Al2C3N6 (R-3c)

Al2C3N6 was built from Sc2C3N6 (R-3c) by replacing Sc by Al.

The geometry is from HSE06 (our DFT code, 420 eV cutoff) under symmetry constraints. Values from r2SCAN (our DFT code), r2SCAN+SOC (our DFT code) and the machine-learned potential SevenNet-l3i5 follow a separate relaxation.

Computing times, on virtual CPUs of a shared AMD EPYC server
Method | k-points | One run
HSE06 (our DFT code) | 4×4×4 | 44 s on 2 CPUs
r2SCAN (our DFT code) | 4×4×4 | 28 s on 1 CPU
r2SCAN+SOC (our DFT code) | 4×4×4 | 57 s on 1 CPU
MS-PBEl (VASP) | 4×4×4 | not given
M05-2X (VASP) | 3×3×3 | not given
SevenNet-l3i5 | n/a | under 1 s on 1 CPU
One run is the wall time to compute the 22-atom cell from scratch, at fixed geometry with those k-points, plus any analysis of its bands, orbitals and charges, which differs between methods.

The formation energy's elemental references include diamond-cubic C.

data_Al2C3N6
_symmetry_space_group_name_H-M 'R-3c'
_symmetry_Int_Tables_number 167
_cell_length_a 5.45
_cell_length_b 5.45
_cell_length_c 27.401
_cell_angle_alpha 90
_cell_angle_beta 90
_cell_angle_gamma 120
loop_
_atom_site_label
_atom_site_fract_x
_atom_site_fract_y
_atom_site_fract_z
C1 0 0.3121 0.25
N1 0.3341 0.0559 0.2067
Al1 0 0 0.1651

Al has 6 N at 1.99 to 2.04 Å.

At 0 K, HSE06 finds no imaginary vibration at the zone centre.

Property | HSE06 | r2SCAN | r2SCAN+SOC | SevenNet-l3i5
Band gap (eV) | 4.21 | 3.41 | 3.41 | n/a
Formation energy (eV/atom) | −0.436 | −0.560 | −0.561 | −0.511
Volume per atom (Å³) | 10.68 | 10.64 | 10.64 | 10.98
Bulk modulus (GPa) | n/a | n/a | n/a | 108
Harmonic-mean electron mass (m_e) | n/a | 0.954 | 0.961 | n/a
Harmonic-mean hole mass (m_e) | n/a | 1.34 | 1.35 | n/a
Shear modulus (GPa) | n/a | n/a | n/a | 50
Debye temperature from elasticity (K) | n/a | n/a | n/a | 683
Highest TO phonon at Γ (cm⁻¹) | 2353 | 2319 | n/a | 2394

In HSE06 the gap is nearly direct. M05-2X typically makes a semiconductor's gap 2.1 eV too wide. The hybrid M05-2X in the program VASP disagrees on the band gap, giving 7.05 eV.